Relaxed structures: CuInSe2

In CuInSe2, one In atom in 8 was replaced by Cd, Sn or Pb. All runs used one cell of 32 atoms, in which the atoms and the lattice relaxed.

Cd substituting for In in CuInSe2 (I-42d), 1 in 8, relaxed in PBE:
{"group": "I-4", "cell": {"a": 8.271, "c": 23.714}, "sites": [["Cd", "2b", 0, 0, 0.5], ["Cu", "4e", 0, 0, 0.2516], ["Cu", "4f", 0, 0.5, 0.501], ["Cu", "8g", 0.2472, 0.7492, 0.8748], ["In", "2a", 0, 0, 0], ["In", "2c", 0, 0.5, 0.25], ["In", "2d", 0, 0.5, 0.75], ["In", "8g", 0.2456, 0.7482, 0.6238], ["Se", "8g", 0.0151, 0.7681, 0.8116], ["Se", "8g", 0.0156, 0.2665, 0.0626], ["Se", "8g", 0.0159, 0.765, 0.3133], ["Se", "8g", 0.0181, 0.2672, 0.5628]]}

Sn substituting for In in CuInSe2 (I-42d), 1 in 8, relaxed in PBE:
{"group": "I-4", "cell": {"a": 8.324, "c": 23.675}, "sites": [["Cu", "4e", 0, 0, 0.2515], ["Cu", "4f", 0, 0.5, 0.001], ["Cu", "8g", 0.2489, 0.2507, 0.6252], ["In", "2a", 0, 0, 0], ["In", "2c", 0, 0.5, 0.25], ["In", "2d", 0, 0.5, 0.75], ["In", "8g", 0.2464, 0.2483, 0.8739], ["Se", "8g", 0.0145, 0.2758, 0.5645], ["Se", "8g", 0.0148, 0.7645, 0.3131], ["Se", "8g", 0.0157, 0.2646, 0.0629], ["Se", "8g", 0.0174, 0.7677, 0.811], ["Sn", "2b", 0, 0, 0.5]]}

Pb substituting for In in CuInSe2 (I-42d), 1 in 8, relaxed in PBE:
{"group": "I-4", "cell": {"a": 8.335, "c": 23.757}, "sites": [["Cu", "4e", 0, 0, 0.2531], ["Cu", "4f", 0, 0.5, 0.001], ["Cu", "8g", 0.2477, 0.7503, 0.874], ["In", "2a", 0, 0, 0], ["In", "2c", 0, 0.5, 0.25], ["In", "2d", 0, 0.5, 0.75], ["In", "8g", 0.2441, 0.2482, 0.8736], ["Pb", "2b", 0, 0, 0.5], ["Se", "8g", 0.0142, 0.7633, 0.3136], ["Se", "8g", 0.0153, 0.2836, 0.567], ["Se", "8g", 0.0155, 0.2643, 0.0629], ["Se", "8g", 0.0173, 0.7697, 0.8098]]}
